Computed properties of Zn2SnSSe2 (Imm2)

This crystal was modelled from Pb2SnSSe2 (Imm2; itself made from PbSe by substitution) by replacing Pb by Zn.

How was it computed?
r2SCAN: meta-GGA DFT (our DFT code), gave the structure
PBEsol: plane-wave DFT (our DFT code), relaxed for itself
optB88-vdW: plane-wave DFT (VASP), relaxed for itself

Computing times, on virtual CPUs of a shared AMD EPYC server
Method | k-points | One run
r2SCAN (our DFT code) | 9×9×9 | 1.9 min on 1 CPU
r2SCAN (VASP) | 9×9×9 | not given
PBEsol (our DFT code) | 9×9×9 | 72 s on 1 CPU
optB88-vdW (VASP) | 9×9×9 | not given
LAK (VASP) | 9×9×9 | not given
r2SCAN-L (VASP) | 9×9×9 | not given
HSE06 (our DFT code) | 5×5×5 | 72 s on 2 CPUs
One run is the wall time to compute the 6-atom cell from scratch, at fixed geometry with those k-points, plus any analysis of its bands, orbitals and charges, which differs between methods.

A machine-learned potential finds that this structure, once disturbed, distorts and gains at least 141 meV per atom. The formation energy's elemental references include the S8 molecule. The density of states is a broadened average over interpolated bands, and can be 20% or more from the value at the Fermi level itself.

Where are the atoms?
{"space_group": "Imm2 (No. 44)", "abc_angstrom": [3.803, 5.699, 11.499], "angles": [90, 90, 90], "sites": [["S", "2b", 0, 0.5, 0.3531], ["Se", "2b", 0.5, 0, 0.4844], ["Se", "2b", 0.5, 0, 0.1698], ["Sn", "2a", 0, 0, 0.6728], ["Zn", "2a", 0, 0, 0.9881], ["Zn", "2a", 0, 0, 0.3317]]}

What does the calculation predict?
Method | Formation energy (eV/atom) | Volume per atom (Å³) | Density of states at E_F (states/eV per atom) | Highest phonon at Γ (cm⁻¹)
r2SCAN | −0.473 | 20.77 | 0.18 | n/a
PBEsol | −0.416 | 20.09 | 0.21 | 209
optB88-vdW | −0.483 | 21.31 | 0.21 | n/a

It has no band gap in r2SCAN.

What is known of its stability?
At 0 K, PBEsol finds it unstable, with imaginary vibration at the zone centre (down to 112i cm⁻¹).